Relaxed structures: SnGeSb2Te5

The Ge and Sb atoms of SnGeSb2Te5 were arranged in different patterns on the sites that they share. All patterns used one cell of 18 atoms with 6 of these sites, and the atoms and the lattice relaxed.

SnGeSb2Te5 (P1), relaxed in PBEsol (GPAW):
18
Lattice="6.7436 -3.0334 0.0576 0.0712 3.0456 6.7874 -6.6857 -6.0843 6.7214" pbc="T T T"
Te -1.407 -3.05 2.815
Sb 5.503 -2.99 2.876
Sb 1.493 -2.999 3.923
Te 1.477 -0.015 4.021
Te 4.035 -3.152 5.499
Te -6.64 -6.076 6.769
Te 0.11 -3.028 6.831
Sn -0.057 -6.041 6.875
Sn -0.05 0.041 6.879
Ge -4.092 -5.988 7.975
Te -3.908 -3.107 8.042
Ge 2.658 -2.94 8.037
Te 2.842 -0.059 8.103
Te -1.343 -6.086 9.599
Sb -1.176 -2.993 9.601
Sb -5.186 -3.002 10.648
Te 1.542 -3.051 10.804
Te -2.644 -3.155 12.225

SnGeSb2Te5 (P1), P1 order with 44% unlike pairs, relaxed in PBEsol (GPAW):
18
Lattice="6.761 -3.028 0.0436 0.0495 3.0224 6.7622 -6.7301 -6.1017 6.7469" pbc="T T T"
Te 2.786 -2.959 1.31
Sb 5.592 -3.062 2.778
Te -1.37 -3.022 2.825
Sb 1.533 -3.121 3.969
Te 1.492 0.081 3.984
Te -2.814 -5.935 5.418
Te 4.099 -2.821 5.405
Te -6.624 -6.103 6.723
Te 0.014 -3.065 6.762
Sn -0.188 -6.137 6.882
Sn -0.02 -0.042 6.864
Ge -4.142 -6.181 8.045
Sb 2.637 -3.167 8.055
Te -3.997 -3.106 8.1
Te -1.326 -6.09 9.626
Sb -1.31 -3.113 9.668
Ge -5.273 -3.15 10.628
Te 1.476 -3.092 10.848
